Relaxed structures: MoSSe

One point defect at a time was put into MoSSe: Se vacancy (site 2 of 4); Se vacancy (site 4 of 4). The perfect cell has 36 atoms. Its lattice was held, and the atoms relaxed.

A neutral Se vacancy (site 2 of 4) in MoSSe (P3m1), 36-atom cell, relaxed in PBE+D3(BJ) (GPAW):
{"group": "P31m", "cell": {"a": 5.56, "c": 24.77}, "sites": [["Mo", "1a", 0, 0, 0.3669], ["Mo", "1a", 0, 0, 0.8751], ["Mo", "2b", "1/3", "2/3", 0.367], ["Mo", "2b", "1/3", "2/3", 0.8751], ["Mo", "3c", 0, 0.6667, 0.1259], ["Mo", "3c", 0, 0.671, 0.627], ["S", "1a", 0, 0, 0.0635], ["S", "1a", 0, 0, 0.1884], ["S", "2b", "1/3", "2/3", 0.0635], ["S", "2b", "1/3", "2/3", 0.1884], ["S", "3c", 0, 0.6666, 0.3051], ["S", "3c", 0, 0.667, 0.8132], ["Se", "1a", 0, 0, 0.5592], ["Se", "2b", "1/3", "2/3", 0.5591], ["Se", "2b", "1/3", "2/3", 0.6958], ["Se", "3c", 0, 0.6667, 0.9441], ["Se", "3c", 0, 0.6668, 0.436]]}

A neutral Se vacancy (site 4 of 4) in MoSSe (P3m1), 36-atom cell, relaxed in PBE+D3(BJ) (GPAW):
{"group": "P31m", "cell": {"a": 5.56, "c": 24.77}, "sites": [["Mo", "1a", 0, 0, 0.1261], ["Mo", "1a", 0, 0, 0.6259], ["Mo", "2b", "1/3", "2/3", 0.1261], ["Mo", "2b", "1/3", "2/3", 0.6257], ["Mo", "3c", 0, 0.3294, 0.3679], ["Mo", "3c", 0, 0.3333, 0.8752], ["S", "1a", 0, 0, 0.307], ["S", "1a", 0, 0, 0.8133], ["S", "2b", "1/3", "2/3", 0.3063], ["S", "2b", "1/3", "2/3", 0.8133], ["S", "3c", 0, 0.3331, 0.1886], ["S", "3c", 0, 0.3334, 0.0637], ["Se", "1a", 0, 0, 0.9443], ["Se", "2b", "1/3", "2/3", 0.4371], ["Se", "2b", "1/3", "2/3", 0.9443], ["Se", "3c", 0, 0.3326, 0.5573], ["Se", "3c", 0, 0.3335, 0.6944]]}
